Computed properties of YSc2In2N5 (C2/c)

YSc2In2N5 was derived from YSc2In2N5 (Imm2; itself made from ScN by substitution) by rearranging the Y and In atoms into a pattern of space group C2/c.

How was it computed?
VASP relaxed the cell in r2SCAN, with PBE PAW potentials (N, Sc_sv, Y_sv, In_d), a 520 eV cutoff, Gaussian smearing of 0.02 eV. That geometry also served for the hybrid HSE06 (VASP).

Computing times, on virtual CPUs of a shared Intel Xeon server
Method | k-points | One run
r2SCAN (VASP) | 4×4×4 | not given
r2SCAN (GPAW) | 4×4×4 | 51 min on 8 CPUs
LAK (VASP) | 4×4×4 | not given
HSE06 (VASP) | 2×2×2 | not given
One run is the wall time to compute the 20-atom cell from scratch, at fixed geometry with those k-points, plus any analysis of its bands, orbitals and charges, which differs between methods.

What does the calculation predict?
Band gap (eV): r2SCAN gives 1.94, HSE06 gives 2.65
Formation energy (eV/atom): r2SCAN gives −1.239
Volume per atom (Å³): r2SCAN gives 12.62
Harmonic-mean electron mass (m_e): r2SCAN gives 0.714

In r2SCAN the gap is indirect; the valence edge is mainly N p; the conduction edge is mainly Sc d.

What is known of its stability?
At 0 K, the machine-learned potential MACE-MPA-0 finds no imaginary vibration in a supercell of 80 atoms. In r2SCAN another ordering, of space group C2/m, lies 4 meV/atom lower.

Where are the atoms?
The crystal is monoclinic (C2/c). Its primitive cell in POSCAR format:
YSc2In2N5
1.0
3.3045 4.6112 0
3.3045 -4.6112 0
-1.6522 -2.3056 -8.2807
N Sc Y In
10 4 2 4
Direct
0.0451 0.75 0.5902
0.5451 0.25 0.5902
0.8366 0.747 0.1757
0.3391 0.253 0.1757
0.6524 0.7454 0.7972
0.1448 0.2546 0.7972
0.4378 0.7546 0.3833
0.9454 0.2454 0.3833
0.2536 0.753 0.0048
0.7511 0.247 0.0048
0.9977 0 0.9954
0.4972 0.5 0.9945
0.0926 0.5 0.1851
0.593 0 0.186
0.3943 0 0.7885
0.696 0.5 0.392
0.9002 0.5 0.8003
0.2951 0.5 0.5902
0.7952 0 0.5903
0.1901 0 0.3801